Trigonal Zr3PtS6Se2 from first principles

Zr3PtS6Se2 was built from Sn3PtS6Se2 (P3m1; itself made from SnS2 by substitution) by replacing Sn by Zr.

Structure relaxed by r2SCAN+D3(BJ) in the program VASP. Also run on that structure: the hybrid HSE06+D3(BJ) (VASP) and the hybrid PBE0 (VASP). Relaxed separately: rev-vdW-DF2 (VASP).

Computing times, on virtual CPUs of a shared Intel Xeon server
Method | k-points | One run
r2SCAN+D3(BJ) (VASP) | 10×10×2 | not given
r2SCAN+D3(BJ) (GPAW) | 10×10×2 | 16 min on 8 CPUs
rev-vdW-DF2 (VASP) | 10×10×2 | not given
r2SCAN+rVV10 (VASP) | 10×10×2 | not given
PBE0 (VASP) | 5×5×1 | not given
HSE06+D3(BJ) (VASP) | 10×10×2 | not given
One run is the wall time to compute the 12-atom cell from scratch, at fixed geometry with those k-points, plus any analysis of its bands, orbitals and charges, which differs between methods. HSE06+D3(BJ) (VASP) takes its exact exchange from every second k-point along each axis.

The PBE0 k-mesh misses a band edge, which was reached by a step of 0.17 eV along the r2SCAN+D3(BJ) bands. Spin-orbit coupling is left out of the properties listed below, though the crystal holds Pt. The formation energy's elemental references include the S8 molecule. PBE0 is a global hybrid on PBE. PBE0 typically makes a semiconductor's gap 0.5 eV too wide.

Trigonal, P3m1 (No. 156), with a = 3.669 Å, c = 23.406 Å
S 1b (1/3, 2/3, 0.0056), 1b (1/3, 2/3, 0.2430), 1a (0, 0, 0.8801), 1c (2/3, 1/3, 0.6280), 1b (1/3, 2/3, 0.5049), 1b (1/3, 2/3, 0.7570)
Se 1a (0, 0, 0.3737), 1c (2/3, 1/3, 0.1122)
Zr 1c (2/3, 1/3, 0.3037), 1c (2/3, 1/3, 0.8187), 1a (0, 0, 0.5667)
Pt 1a (0, 0, 0.0564)

Pt has 3 S at 2.43 and 3 Se at 2.49 Å.

Band gap (eV): r2SCAN+D3(BJ) gives 0.56, HSE06+D3(BJ) gives 1.03, rev-vdW-DF2 gives 0.28, PBE0 gives 1.72
Formation energy (eV/atom): r2SCAN+D3(BJ) gives −1.470, rev-vdW-DF2 gives −1.333
Volume per atom (Å³): r2SCAN+D3(BJ) gives 22.74, rev-vdW-DF2 gives 22.63
Harmonic-mean electron mass (m_e): r2SCAN+D3(BJ) gives 0.614
Harmonic-mean hole mass (m_e): r2SCAN+D3(BJ) gives 2.03

In r2SCAN+D3(BJ) the gap is indirect; the conduction edge is mainly Zr d.